Relaxed structures: TiAsCl

One point defect at a time was put into strained TiAsCl: Ti vacancy; As vacancy; Li interstitial. The perfect cell has 27 atoms. Its lattice was held, and the atoms relaxed.

TiAsCl (P3m1), under +1% of biaxial strain in the (0001) plane, relaxed in PBE+D3(BJ) (GPAW):
{"group": "P3m1", "cell": {"a": 3.492, "c": 5.87}, "sites": [["As", "1b", "1/3", "2/3", 0.2537], ["Cl", "1c", "2/3", "1/3", 0.7382], ["Ti", "1a", 0, 0, 0.008]]}

A neutral Ti vacancy in TiAsCl (P3m1), under +1% of biaxial strain in the (0001) plane, 27-atom cell, relaxed in PBE+D3(BJ) (GPAW):
26
Lattice="0 6.0478 -5.8702 5.2376 3.0238 5.8702 5.2374 -3.0239 -5.8703" pbc="T T T"
Cl 5.255 0.984 -7.352
Cl 3.462 4.047 -7.351
Cl 7.011 4.026 -7.352
Ti 3.502 -0.084 -5.77
Ti 5.251 3.014 -5.804
Ti 7.059 6.077 -5.77
As 5.393 -1.121 -4.453
As 8.903 4.958 -4.453
As 3.434 2.003 -4.398
As 7.03 1.987 -4.4
As 5.218 5.093 -4.398
As 0.755 5.61 -4.414
Cl 1.903 1.08 -1.566
Cl 3.561 3.989 -1.606
Cl 5.252 6.88 -1.566
Cl 5.264 0.993 -1.528
Cl 7.008 4.013 -1.528
Cl 8.646 1.054 -1.446
Ti 3.552 0.096 -0.039
Ti 1.855 3.005 -0.026
Ti 5.257 3.01 0.043
Ti 6.929 5.945 -0.039
Ti 3.561 5.959 -0.026
As 3.543 1.963 1.528
As 5.307 5.019 1.528
As 6.963 2.025 1.572

A neutral As vacancy in TiAsCl (P3m1), under +1% of biaxial strain in the (0001) plane, 27-atom cell, spin-polarized, relaxed in PBE+D3(BJ) (GPAW):
{"group": "R3m", "cell": {"a": 10.475, "c": 17.611}, "sites": [["As", "3a", 0, 0, 0.4716], ["As", "3a", 0, 0, 0.804], ["As", "18c", 0.003, 0.3356, 0.1353], ["Cl", "9b", 0.2107, 0.1054, 0.6485], ["Cl", "9b", 0.2112, 0.1056, 0.3007], ["Cl", "9b", 0.2193, 0.1097, 0.9758], ["Ti", "9b", 0.0691, 0.5346, 0.8935], ["Ti", "9b", 0.1081, 0.5541, 0.5502], ["Ti", "9b", 0.1091, 0.2181, 0.5562]]}

A neutral Li interstitial in TiAsCl (P3m1), under +1% of biaxial strain in the (0001) plane, 27-atom cell, spin-polarized, relaxed in PBE+D3(BJ) (GPAW):
{"group": "R3m", "cell": {"a": 10.475, "c": 17.611}, "sites": [["As", "9b", 0.2192, 0.4384, 0.5842], ["As", "9b", 0.2203, 0.1102, 0.2471], ["As", "9b", 0.2207, 0.4413, 0.2472], ["Cl", "9b", 0.1101, 0.5551, 0.7541], ["Cl", "9b", 0.1104, 0.2209, 0.4217], ["Cl", "9b", 0.1105, 0.2209, 0.7533], ["Li", "3a", 0, 0, 0.8324], ["Ti", "3a", 0, 0, 0.3324], ["Ti", "3a", 0, 0, 0.6586], ["Ti", "3a", 0, 0, 0.9988], ["Ti", "18c", 0.0002, 0.3279, 0.3316]]}
